Relaxed structures: Li2TaNbO6

One point defect at a time was put into Li2TaNbO6: Li vacancy (site 1 of 2); Nb-on-Li antisite (site 2 of 2); Li-on-Ta antisite. The perfect cell has 40 atoms. Its lattice was held, and the atoms relaxed.

A neutral Li-on-Ta antisite in Li2TaNbO6 (R3), 40-atom cell, spin-polarized, relaxed in PBEsol (VASP):
{"group": "R3", "cell": {"a": 10.276, "c": 13.793}, "sites": [["Li", "3a", 0, 0, 0.2965], ["Li", "3a", 0, 0, 0.4857], ["Li", "3a", 0, 0, 0.7764], ["Li", "9b", 0.1614, 0.828, 0.6095], ["Li", "9b", 0.163, 0.8279, 0.116], ["Nb", "3a", 0, 0, 0.9972], ["Nb", "9b", 0.0081, 0.5095, 0.0006], ["O", "9b", 0.0026, 0.6898, 0.2289], ["O", "9b", 0.0075, 0.846, 0.3934], ["O", "9b", 0.0098, 0.1973, 0.2313], ["O", "9b", 0.0108, 0.8207, 0.7279], ["O", "9b", 0.0163, 0.1594, 0.8981], ["O", "9b", 0.0192, 0.3486, 0.4038], ["O", "9b", 0.1736, 0.1449, 0.0645], ["O", "9b", 0.1754, 0.0198, 0.5703], ["Ta", "9b", 0.0024, 0.4976, 0.4952]]}
